Relaxed structures: Ge3Si

A uniaxial stress strained Ge3Si along [11-20]. Positive strain is tensile. The atoms and the rest of the lattice relaxed, so that the only stress is the imposed one.

Ge3Si (P3m1), +1.2% uniaxial strain along [11-20], relaxed in PBEsol (GPAW):
{"group": "Cm", "cell": {"a": 6.832, "b": 4.009, "c": 19.561, "beta": 90.0}, "sites": [["Ge", "2a", 0.0008, 0, 0.1422], ["Ge", "2a", 0.0009, 0, 0.3546], ["Ge", "2a", 0.001, 0, 0.481], ["Ge", "2a", 0.0012, 0, 0.6882], ["Ge", "2a", 0.0012, 0, 0.8142], ["Ge", "2a", 0.1654, 0.5, 0.1854], ["Ge", "2a", 0.1655, 0.5, 0.3115], ["Ge", "2a", 0.1658, 0.5, 0.6448], ["Ge", "2a", 0.1658, 0.5, 0.8574], ["Si", "2a", 0.0007, 0, 0.0183], ["Si", "2a", 0.1659, 0.5, 0.9813], ["Si", "2a", 0.1659, 0.5, 0.5212]]}

Ge3Si (P3m1), +2.4% uniaxial strain along [11-20], relaxed in PBEsol (GPAW):
{"group": "Cm", "cell": {"a": 6.809, "b": 4.056, "c": 19.534, "beta": 90.0}, "sites": [["Ge", "2a", 0.0017, 0, 0.3545], ["Ge", "2a", 0.0017, 0, 0.1423], ["Ge", "2a", 0.0018, 0, 0.8143], ["Ge", "2a", 0.0019, 0, 0.6881], ["Ge", "2a", 0.0019, 0, 0.4812], ["Ge", "2a", 0.1647, 0.5, 0.3116], ["Ge", "2a", 0.1647, 0.5, 0.1852], ["Ge", "2a", 0.1648, 0.5, 0.8573], ["Ge", "2a", 0.1649, 0.5, 0.6449], ["Si", "2a", 0.0014, 0, 0.0182], ["Si", "2a", 0.1652, 0.5, 0.9814], ["Si", "2a", 0.1654, 0.5, 0.521]]}

Ge3Si (P3m1), +3.6% uniaxial strain along [11-20], relaxed in PBEsol (GPAW):
{"group": "Cm", "cell": {"a": 6.786, "b": 4.104, "c": 19.507, "beta": 90.01}, "sites": [["Ge", "2a", 0.0023, 0, 0.1424], ["Ge", "2a", 0.0023, 0, 0.3543], ["Ge", "2a", 0.0025, 0, 0.8145], ["Ge", "2a", 0.0028, 0, 0.6879], ["Ge", "2a", 0.0029, 0, 0.4813], ["Ge", "2a", 0.1638, 0.5, 0.1851], ["Ge", "2a", 0.1639, 0.5, 0.3117], ["Ge", "2a", 0.1641, 0.5, 0.8572], ["Ge", "2a", 0.1643, 0.5, 0.645], ["Si", "2a", 0.0018, 0, 0.018], ["Si", "2a", 0.1643, 0.5, 0.9816], ["Si", "2a", 0.165, 0.5, 0.5209]]}

Ge3Si (P3m1), +3.6% uniaxial strain along [11-20], relaxed in r2SCAN (GPAW):
{"group": "Cm", "cell": {"a": 6.79, "b": 4.098, "c": 19.528, "beta": 90.01}, "sites": [["Ge", "2a", 0.0017, 0, 0.1428], ["Ge", "2a", 0.0019, 0, 0.3543], ["Ge", "2a", 0.0024, 0, 0.4811], ["Ge", "2a", 0.0028, 0, 0.8141], ["Ge", "2a", 0.0028, 0, 0.6879], ["Ge", "2a", 0.1636, 0.5, 0.1855], ["Ge", "2a", 0.1638, 0.5, 0.3118], ["Ge", "2a", 0.1647, 0.5, 0.645], ["Ge", "2a", 0.1647, 0.5, 0.8569], ["Si", "2a", 0.0017, 0, 0.0185], ["Si", "2a", 0.1648, 0.5, 0.9811], ["Si", "2a", 0.1649, 0.5, 0.521]]}

Ge3Si (P3m1), +3.6% uniaxial strain along [11-20], other dimensions held, relaxed in PBEsol (GPAW):
{"group": "Cm", "cell": {"a": 6.861, "b": 4.104, "c": 19.582, "beta": 90.0}, "sites": [["Ge", "2a", 0.0013, 0, 0.1425], ["Ge", "2a", 0.0016, 0, 0.3543], ["Ge", "2a", 0.0022, 0, 0.4814], ["Ge", "2a", 0.0022, 0, 0.8144], ["Ge", "2a", 0.0024, 0, 0.6878], ["Ge", "2a", 0.1641, 0.5, 0.1851], ["Ge", "2a", 0.1644, 0.5, 0.3118], ["Ge", "2a", 0.165, 0.5, 0.8571], ["Ge", "2a", 0.1652, 0.5, 0.6451], ["Si", "2a", 0.0012, 0, 0.0181], ["Si", "2a", 0.165, 0.5, 0.9815], ["Si", "2a", 0.1655, 0.5, 0.5209]]}
